Relaxed structures: SnSi4C5

The amount of Ga in SnSi4C5 was varied, by putting it in place of one Si atom (site 3 of 4) in cells of 30 and 10 atoms. In each cell the atoms and the lattice relaxed.

Ga substituting for Si (site 3 of 4) in SnSi4C5 (P3m1), 8.33% Ga, relaxed in r2SCAN (VASP):
{"group": "P31m", "cell": {"a": 5.511, "c": 13.149}, "sites": [["C", "1a", 0, 0, 0.6422], ["C", "2b", "1/3", "2/3", 0.6505], ["C", "3c", 0, 0.3319, 0.0323], ["C", "3c", 0, 0.3349, 0.4583], ["C", "3c", 0, 0.6467, 0.8444], ["C", "3c", 0, 0.6664, 0.2712], ["Ga", "1a", 0, 0, 0.7959], ["Si", "2b", "1/3", "2/3", 0.7963], ["Si", "3c", 0, 0.3318, 0.6041], ["Si", "3c", 0, 0.6641, 0.9849], ["Si", "3c", 0, 0.6669, 0.4132], ["Sn", "3c", 0, 0.3328, 0.1976]]}

Ga substituting for Si (site 3 of 4) in SnSi4C5 (P3m1), 8.33% Ga, relaxed in PBE (VASP):
{"group": "P31m", "cell": {"a": 5.541, "c": 13.226}, "sites": [["C", "1a", 0, 0, 0.6421], ["C", "2b", "1/3", "2/3", 0.6505], ["C", "3c", 0, 0.3319, 0.0321], ["C", "3c", 0, 0.335, 0.4584], ["C", "3c", 0, 0.6464, 0.8443], ["C", "3c", 0, 0.6664, 0.2714], ["Ga", "1a", 0, 0, 0.7958], ["Si", "2b", "1/3", "2/3", 0.7963], ["Si", "3c", 0, 0.3319, 0.6041], ["Si", "3c", 0, 0.664, 0.9849], ["Si", "3c", 0, 0.6669, 0.4134], ["Sn", "3c", 0, 0.3327, 0.1975]]}

Ga substituting for Si (site 3 of 4) in SnSi4C5 (P3m1), 25% Ga, relaxed in r2SCAN (VASP) (doubtful):
10
Lattice="-3.1908 0 0 1.5954 -2.7633 0 0 0 13.4141" pbc="T T T"
Si 0 -1.842 0.119
C 0 -1.842 1.957
Ga -1.595 -0.921 2.812
C -1.595 -0.921 4.825
Si 0 0 5.385
C 0 0 7.309
Si 0 -1.842 7.898
C 0 -1.842 9.77
Sn 0 0 10.73
C 0 0 12.912

Ga substituting for Si (site 3 of 4) in SnSi4C5 (P3m1), 25% Ga, relaxed in PBE (VASP):
10
Lattice="-3.2089 0 0 1.6045 -2.779 0 0 0 13.4975" pbc="T T T"
Si 0 -1.853 0.118
C 0 -1.853 1.967
Ga -1.604 -0.926 2.83
C -1.604 -0.926 4.858
Si 0 0 5.42
C 0 0 7.355
Si 0 -1.853 7.945
C 0 -1.853 9.827
Sn 0 0 10.798
C 0 0 12.995
